Relaxed structures: AgCu2Sn

In AgCu2Sn, every Sn atom was replaced by Al or In. Each began in the structure of AgCu2Sn, and the atoms and the lattice relaxed within its symmetry.

AgCu2Sn (P-6m2), relaxed in r2SCAN+D3(BJ)-ATM (our DFT code):
{"group": "P-6m2", "cell": {"a": 4.098, "c": 4.816}, "sites": [["Ag", "1f", "2/3", "1/3", 0.5], ["Cu", "2g", 0, 0, 0.2505], ["Sn", "1c", "1/3", "2/3", 0]]}

AgCu2Sn (P-6m2), relaxed in rev-vdW-DF2 (CP2K):
{"group": "P-6m2", "cell": {"a": 4.192, "c": 4.89}, "sites": [["Ag", "1f", "2/3", "1/3", 0.5], ["Cu", "2g", 0, 0, 0.253], ["Sn", "1c", "1/3", "2/3", 0]]}

AgCu2Al (P-6m2), unstable to distortion according to a learned potential, relaxed in r2SCAN (our DFT code):
{"group": "P-6m2", "cell": {"a": 3.898, "c": 4.872}, "sites": [["Ag", "1f", "2/3", "1/3", 0.5], ["Al", "1c", "1/3", "2/3", 0], ["Cu", "2g", 0, 0, 0.2408]]}

AgCu2Al (P-6m2), unstable to distortion according to a learned potential, relaxed in PBEsol (our DFT code):
{"group": "P-6m2", "cell": {"a": 3.887, "c": 4.813}, "sites": [["Ag", "1f", "2/3", "1/3", 0.5], ["Al", "1c", "1/3", "2/3", 0], ["Cu", "2g", 0, 0, 0.2422]]}

AgCu2Al (P-6m2), unstable to distortion according to a learned potential, relaxed in PBE (GPAW):
{"group": "P-6m2", "cell": {"a": 3.942, "c": 4.956}, "sites": [["Ag", "1f", "2/3", "1/3", 0.5], ["Al", "1c", "1/3", "2/3", 0], ["Cu", "2g", 0, 0, 0.2406]]}

AgCu2Al (P-6m2), unstable to distortion according to a learned potential, relaxed in r2SCAN+D3(BJ)-ATM (our DFT code):
{"group": "P-6m2", "cell": {"a": 3.88, "c": 4.858}, "sites": [["Ag", "1f", "2/3", "1/3", 0.5], ["Al", "1c", "1/3", "2/3", 0], ["Cu", "2g", 0, 0, 0.2408]]}

AgCu2Al (P-6m2), unstable to distortion according to a learned potential, relaxed in rev-vdW-DF2 (CP2K):
{"group": "P-6m2", "cell": {"a": 3.933, "c": 4.938}, "sites": [["Ag", "1f", "2/3", "1/3", 0.5], ["Al", "1c", "1/3", "2/3", 0], ["Cu", "2g", 0, 0, 0.241]]}

AgCu2In (P-6m2), unstable to distortion according to a learned potential, relaxed in PBEsol (our DFT code):
{"group": "P-6m2", "cell": {"a": 4.084, "c": 4.794}, "sites": [["Ag", "1f", "2/3", "1/3", 0.5], ["Cu", "2g", 0, 0, 0.2518], ["In", "1c", "1/3", "2/3", 0]]}

AgCu2In (P-6m2), unstable to distortion according to a learned potential, relaxed in PBE (GPAW):
{"group": "P-6m2", "cell": {"a": 4.179, "c": 4.897}, "sites": [["Ag", "1f", "2/3", "1/3", 0.5], ["Cu", "2g", 0, 0, 0.2513], ["In", "1c", "1/3", "2/3", 0]]}

AgCu2In (P-6m2), unstable to distortion according to a learned potential, relaxed in r2SCAN+D3(BJ)-ATM (our DFT code):
{"group": "P-6m2", "cell": {"a": 4.103, "c": 4.8}, "sites": [["Ag", "1f", "2/3", "1/3", 0.5], ["Cu", "2g", 0, 0, 0.2512], ["In", "1c", "1/3", "2/3", 0]]}

AgCu2In (P-6m2), unstable to distortion according to a learned potential, relaxed in rev-vdW-DF2 (CP2K):
{"group": "P-6m2", "cell": {"a": 4.164, "c": 4.881}, "sites": [["Ag", "1f", "2/3", "1/3", 0.5], ["Cu", "2g", 0, 0, 0.2522], ["In", "1c", "1/3", "2/3", 0]]}

AgCu2Al (P-6m2), held on the lattice of AgCu2Sn, relaxed in r2SCAN (our DFT code):
{"group": "P-6m2", "cell": {"a": 4.116, "c": 4.836}, "sites": [["Ag", "1f", "2/3", "1/3", 0.5], ["Al", "1c", "1/3", "2/3", 0], ["Cu", "2g", 0, 0, 0.2429]]}

AgCu2Al (P-6m2), held on the lattice of AgCu2Sn, relaxed in PBEsol (our DFT code):
{"group": "P-6m2", "cell": {"a": 4.084, "c": 4.801}, "sites": [["Ag", "1f", "2/3", "1/3", 0.5], ["Al", "1c", "1/3", "2/3", 0], ["Cu", "2g", 0, 0, 0.2441]]}

AgCu2Al (P-6m2), held on the lattice of AgCu2Sn, relaxed in PBE (GPAW):
{"group": "P-6m2", "cell": {"a": 4.17, "c": 4.903}, "sites": [["Ag", "1f", "2/3", "1/3", 0.5], ["Al", "1c", "1/3", "2/3", 0], ["Cu", "2g", 0, 0, 0.2431]]}

AgCu2Al (P-6m2), held on the lattice of AgCu2Sn, relaxed in r2SCAN+D3(BJ)-ATM (our DFT code):
{"group": "P-6m2", "cell": {"a": 4.098, "c": 4.816}, "sites": [["Ag", "1f", "2/3", "1/3", 0.5], ["Al", "1c", "1/3", "2/3", 0], ["Cu", "2g", 0, 0, 0.243]]}

AgCu2Al (P-6m2), held on the lattice of AgCu2Sn, relaxed in rev-vdW-DF2 (CP2K):
{"group": "P-6m2", "cell": {"a": 4.192, "c": 4.89}, "sites": [["Ag", "1f", "2/3", "1/3", 0.5], ["Al", "1c", "1/3", "2/3", 0], ["Cu", "2g", 0, 0, 0.2433]]}
